Crystal record: Ti6Mo3WAl2 (I4mm)

This crystal was derived from Ti3Mo2Al (P4/mmm) by replacing 25% of the Mo by W in an ordered pattern.

Method
The geometry is from r2SCAN (our DFT code, 500 eV cutoff) under symmetry constraints. Values from PBEsol (our DFT code), the machine-learned potential PET-OMat-S and BEEF-vdW (VASP) follow a separate relaxation.

Computing times, on virtual CPUs of a shared AMD EPYC server
Method | k-points | One run
r2SCAN (our DFT code) | 7×7×7 | 1.8 min on 1 CPU
PBEsol (our DFT code) | 7×7×7 | 60 s on 1 CPU
BEEF-vdW (VASP) | 7×7×7 | not given
r2SCAN+SOC (our DFT code) | 7×7×7 | 2 min on 2 CPUs
PET-OMat-S | n/a | 1 s on 1 CPU
One run is the wall time to compute the 12-atom cell from scratch, at fixed geometry with those k-points, plus any analysis of its bands, orbitals and charges, which differs between methods.

BEEF-vdW is a GGA with nonlocal correlation for dispersion forces, fitted with surface chemistry in mind. The density of states is a broadened average over interpolated bands, and can be 20% or more from the value at the Fermi level itself.

Structure
Tetragonal, I4mm (No. 107), with a = 4.569 Å, c = 18.425 Å
Al 2a (0, 0, 0.2499), 2a (0, 0, 0.7503)
Ti 4b (0, 1/2, 0.4998), 4b (0, 1/2, 0.1610), 4b (0, 1/2, 0.3395)
W 2a (0, 0, 0.0846)
Mo 2a (0, 0, 0.5876), 2a (0, 0, 0.4118), 2a (0, 0, 0.9153)

Properties
Property | r2SCAN | PBEsol | PET-OMat-S | BEEF-vdW
Formation energy (eV/atom) | −0.223 | −0.220 | −0.202 | −0.208
Volume per atom (Å³) | 16.03 | 15.64 | 16.15 | 16.16
Bulk modulus (GPa) | n/a | 156 | 139 | n/a
Density of states within 0.4 eV of E_F (states/eV per atom) | 0.95 | 1.00 | n/a | 1.06
Shear modulus (GPa) | n/a | 50 | 22 | n/a
Debye temperature from elasticity (K) | n/a | 354 | 236 | n/a

It has no band gap in r2SCAN, and the states at the Fermi level are mainly Ti d and Mo d.

Stability
At 0 K, r2SCAN finds no imaginary vibration at the zone centre.